Relaxed structures: Al2O3

One point defect at a time was put into Al2O3: O vacancy (2-fold site); O vacancy (3-fold site); Al vacancy. The perfect cell has 30 atoms. Its lattice was held, and the atoms relaxed.

Al2O3 (Cm), relaxed in r2SCAN (VASP):
{"group": "Cm", "cell": {"a": 5.51, "b": 9.676, "c": 4.928, "beta": 90.0}, "sites": [["Al", "4b", 0.1607, 0.1682, 0.0001], ["Al", "4b", 0.3393, 0.3318, 0.5001], ["O", "2a", 0.2185, 0, 0.0565], ["O", "2a", 0.2813, 0.5, 0.556], ["O", "4b", 0.1197, 0.2213, 0.6561], ["O", "4b", 0.3804, 0.2786, 0.1561]]}

Al2O3 (Cm), relaxed in PBEsol (VASP):
{"group": "Cm", "cell": {"a": 5.534, "b": 9.717, "c": 4.942, "beta": 90.0}, "sites": [["Al", "4b", 0.1604, 0.1679, 0.9995], ["Al", "4b", 0.3396, 0.3321, 0.4995], ["O", "2a", 0.2182, 0, 0.0591], ["O", "2a", 0.2816, 0.5, 0.5589], ["O", "4b", 0.1197, 0.2216, 0.6553], ["O", "4b", 0.3804, 0.2784, 0.1553]]}

A neutral O vacancy (2-fold site) in Al2O3 (Cm), 30-atom cell, relaxed in r2SCAN (VASP):
29
Lattice="0 -5.5098 -4.9277 -4.8382 2.7549 -4.9277 4.8382 2.7549 -4.9277" pbc="T T T"
O 0 1.212 -12.468
O -2.667 -2.131 -10.627
O 2.667 -2.131 -10.627
O -2.323 0.647 -10.634
O 2.323 0.647 -10.634
O 0 -1.05 -10.159
O 0 4.303 -10.138
Al -1.656 -0.858 -9.873
Al 1.656 -0.858 -9.873
O -2.711 -3.43 -8.154
O 2.711 -3.43 -8.154
O -2.146 -0.662 -8.17
O 2.146 -0.662 -8.17
O -2.769 2.079 -8.181
O 2.769 2.079 -8.181
O 0 1.209 -7.686
Al -3.188 -1.872 -7.36
Al 3.188 -1.872 -7.36
Al -1.643 0.901 -7.426
Al 1.643 0.901 -7.426
O -2.076 0.639 -5.701
O 2.076 0.639 -5.701
Al -1.378 -0.886 -4.935
Al 1.378 -0.886 -4.935
Al -3.193 1.826 -4.932
Al 3.193 1.826 -4.932
O 0 1.26 -2.686
Al -1.628 0.879 -2.456
Al 1.628 0.879 -2.456

A neutral O vacancy (2-fold site) in Al2O3 (Cm), 30-atom cell, relaxed in PBEsol (VASP):
29
Lattice="0 -5.5337 -4.9418 -4.8585 2.7669 -4.9418 4.8585 2.7669 -4.9418" pbc="T T T"
O 0 1.22 -12.509
O -2.674 -2.141 -10.657
O 2.674 -2.141 -10.657
O -2.346 0.648 -10.664
O 2.346 0.648 -10.664
O 0 -1.034 -10.207
O 0 4.333 -10.18
Al -1.661 -0.858 -9.901
Al 1.661 -0.858 -9.901
O -2.721 -3.444 -8.174
O 2.721 -3.444 -8.174
O -2.156 -0.667 -8.191
O 2.156 -0.667 -8.191
O -2.775 2.085 -8.202
O 2.775 2.085 -8.202
O 0 1.208 -7.702
Al -3.204 -1.882 -7.377
Al 3.204 -1.882 -7.377
Al -1.649 0.901 -7.442
Al 1.649 0.901 -7.442
O -2.091 0.639 -5.712
O 2.091 0.639 -5.712
Al -1.378 -0.886 -4.944
Al 1.378 -0.886 -4.944
Al -3.209 1.836 -4.944
Al 3.209 1.836 -4.944
O 0 1.252 -2.724
Al -1.633 0.88 -2.463
Al 1.633 0.88 -2.463

A neutral O vacancy (3-fold site) in Al2O3 (Cm), 30-atom cell, relaxed in r2SCAN (VASP):
29
Lattice="0 -5.5098 -4.9277 -4.8382 2.7549 -4.9277 4.8382 2.7549 -4.9277" pbc="T T T"
O 0.03 1.106 -12.615
O 2.688 -2.097 -10.65
O 2.164 0.643 -10.652
O -2.698 -2.092 -10.614
O -2.132 0.667 -10.628
O 0.009 -1.203 -10.119
O 0.027 4.309 -10.041
Al -1.62 -0.878 -9.859
Al 1.64 -0.887 -9.856
O 2.658 -3.409 -8.169
O -2.139 -0.675 -8.161
O 2.179 -0.642 -8.168
O -2.712 2.099 -8.159
O 2.657 2.131 -8.182
O -0.011 1.18 -7.663
Al -3.167 -1.957 -7.442
Al 3.221 -1.882 -7.4
Al -1.646 0.885 -7.386
Al 1.626 0.895 -7.396
O -2.144 0.676 -5.686
O 2.161 0.663 -5.708
O 0.001 -1.194 -5.196
Al -1.632 -0.877 -4.939
Al 1.633 -0.876 -4.934
Al 3.221 1.88 -4.931
Al -3.177 1.886 -4.836
O -0.04 1.217 -2.738
Al 1.593 0.885 -2.457
Al -1.696 0.963 -2.514

A neutral O vacancy (3-fold site) in Al2O3 (Cm), 30-atom cell, relaxed in PBEsol (VASP):
29
Lattice="0 -5.5337 -4.9418 -4.8585 2.7669 -4.9418 4.8585 2.7669 -4.9418" pbc="T T T"
O 0.031 1.098 -12.67
O 2.696 -2.107 -10.678
O 2.178 0.647 -10.681
O -2.141 0.67 -10.656
O -2.708 -2.101 -10.641
O 0.01 -1.208 -10.162
O 0.028 4.324 -10.071
Al -1.623 -0.881 -9.885
Al 1.645 -0.889 -9.882
O 2.662 -3.423 -8.19
O -2.15 -0.678 -8.181
O 2.194 -0.642 -8.19
O -2.721 2.11 -8.178
O 2.662 2.144 -8.202
O -0.012 1.181 -7.698
Al -3.181 -1.97 -7.463
Al 3.238 -1.893 -7.42
Al -1.651 0.89 -7.404
Al 1.63 0.899 -7.415
O -2.152 0.682 -5.697
O 2.173 0.665 -5.722
O 0.002 -1.201 -5.216
Al -1.635 -0.877 -4.95
Al 1.638 -0.879 -4.945
Al 3.237 1.889 -4.941
Al -3.193 1.896 -4.841
O -0.043 1.224 -2.754
Al 1.594 0.889 -2.46
Al -1.705 0.971 -2.52

A neutral Al vacancy in Al2O3 (Cm), 30-atom cell, spin-polarized, relaxed in r2SCAN (VASP):
29
Lattice="0 -5.5098 -4.9277 -4.8382 2.7549 -4.9277 4.8382 2.7549 -4.9277" pbc="T T T"
O -0.033 1.203 -12.615
O 2.713 -2.08 -10.596
O -2.715 -2.02 -10.634
O -2.132 0.678 -10.618
O 2.062 0.741 -10.583
O -0.078 4.096 -10.394
O -0.014 -1.19 -10.102
Al 1.62 -0.854 -9.879
Al -1.661 -0.909 -9.838
O 2.692 -3.435 -8.181
O 2.126 -0.672 -8.166
O -2.7 2.1 -8.178
O -2.175 -0.613 -8.15
O 2.731 2.067 -8.117
O -2.675 -3.383 -8.016
O 0.011 1.223 -7.736
Al -3.228 -1.857 -7.418
Al 3.181 -1.894 -7.397
Al -1.619 0.922 -7.413
Al 1.628 0.874 -7.413
O -1.734 0.683 -5.669
O 2.094 0.658 -5.703
O -0.011 -1.237 -5.195
Al -1.649 -0.896 -4.884
Al 1.634 -0.895 -4.93
Al 3.159 1.874 -4.943
O -0.001 1.202 -2.672
Al -1.662 0.89 -2.468
Al 1.647 0.85 -2.421

A neutral Al vacancy in Al2O3 (Cm), 30-atom cell, spin-polarized, relaxed in PBEsol (VASP):
29
Lattice="0 -5.5337 -4.9418 -4.8585 2.7669 -4.9418 4.8585 2.7669 -4.9418" pbc="T T T"
O -0.043 1.235 -12.631
O 2.698 -2.083 -10.635
O -2.741 -2.043 -10.645
O -2.145 0.66 -10.647
O 2.071 0.754 -10.602
O -0.049 4.332 -10.53
O -0.024 -1.187 -10.132
Al 1.619 -0.847 -9.913
Al -1.679 -0.928 -9.85
O 2.707 -3.469 -8.203
O 2.128 -0.695 -8.19
O -2.191 -0.614 -8.163
O -2.681 2.102 -8.197
O 2.737 2.065 -8.143
O -2.7 -3.388 -8.015
O 0.02 1.222 -7.76
Al -3.25 -1.859 -7.427
Al 3.191 -1.917 -7.414
Al -1.617 0.915 -7.397
Al 1.644 0.861 -7.438
O 2.132 0.641 -5.719
O -1.741 0.692 -5.669
O 0.005 -1.281 -5.201
Al 3.163 1.902 -4.968
Al -1.637 -0.882 -4.907
Al 1.649 -0.916 -4.929
O -0.005 1.131 -2.724
Al -1.685 0.89 -2.493
Al 1.651 0.826 -2.414
